Orthorhombic Mg4SbAsN from first principles

This crystal was built from Mg4Bi2N (I4/mmm) by replacing Bi by Sb, then replacing 50% of the Sb by As in an ordered pattern.

How was it computed?
Structure relaxed by r2SCAN in the program VASP. Also run on that structure: the hybrid HSE06 (VASP). Relaxed separately: PBEsol (VASP) and the machine-learned potential PET-OMAD-S.

Computing times, on virtual CPUs of a shared Intel Xeon server
Method | k-points | One run
r2SCAN (VASP) | 6×6×6 | not given
r2SCAN (GPAW) | 6×6×6 | 17 min on 8 CPUs
PBEsol (VASP) | 6×6×6 | not given
r2SCAN+D4 (VASP) | 6×6×6 | not given
HSE06 (VASP) | 6×6×6 | not given
PET-OMAD-S | n/a | under 1 s on 1 CPU
One run is the wall time to compute the 14-atom cell from scratch, at fixed geometry with those k-points, plus any analysis of its bands, orbitals and charges, which differs between methods. HSE06 (VASP) takes its exact exchange from every second k-point along each axis.

HSE06 tends to make a metal's bands too wide and its moments too large, so a GGA is often nearer to measurement. The density of states is a broadened average over interpolated bands, and can be 20% or more from the value at the Fermi level itself.

Where are the atoms?
The crystal is orthorhombic (Cmcm). Its primitive cell in extended XYZ format, in Å:
14
Lattice="4.222 4.222 0 4.2262 -4.2262 0 -2.111 -2.111 -7.0804" pbc="T T T"
N 2.111 2.111 -7.042
N 4.224 -0.002 -0.039
Mg 4.223 2.11 0
Mg 4.225 -2.114 0
Mg 6.336 -0.003 0
Mg 2.112 -0.001 0
Mg 2.111 2.111 -4.829
Mg 2.113 -2.113 -4.992
Mg 4.224 -0.002 -2.251
Mg 0 0 -2.088
As 2.111 2.111 -2.045
As 4.224 -0.002 -5.035
Sb 2.113 -2.113 -2.19
Sb 0 0 -4.89

What is known of its stability?
At 0 K, PET-OMAD-S finds it unstable, with imaginary vibration at the zone centre (down to 76i cm⁻¹). Its r2SCAN energy of mixing from Mg4Sb2N and Mg4As2N in the I4/mmm structure is +20 meV/atom.

What does the calculation predict?
Property | r2SCAN | HSE06 | PBEsol | PET-OMAD-S
Formation energy (eV/atom) | −0.650 | n/a | −0.562 | −0.561
Volume per atom (Å³) | 18.05 | n/a | 18.01 | 18.16
Density of states within 0.4 eV of E_F (states/eV per atom) | 0.42 | 0.36 | 0.42 | n/a

It has no band gap in r2SCAN, and the states at the Fermi level are mainly Sb p and As p. It has none in HSE06 either.